Relaxed structures: HfSeTe

In a sheet of HfSeTe, every Hf atom was replaced by Ti, Zr, Mo or Sn. Each began in the structure of HfSeTe, and the atoms and the in-plane lattice relaxed within its symmetry.

A sheet of MoSeTe, held on the lattice of HfSeTe, relaxed in PBEsol (VASP):
3
Lattice="-3.7946 0 0 1.8973 -3.2862 0 0 0 16.3786" pbc="T T F"
Te 0 0 6.643
Mo -1.897 -1.095 8.376
Se 0 -2.191 9.73
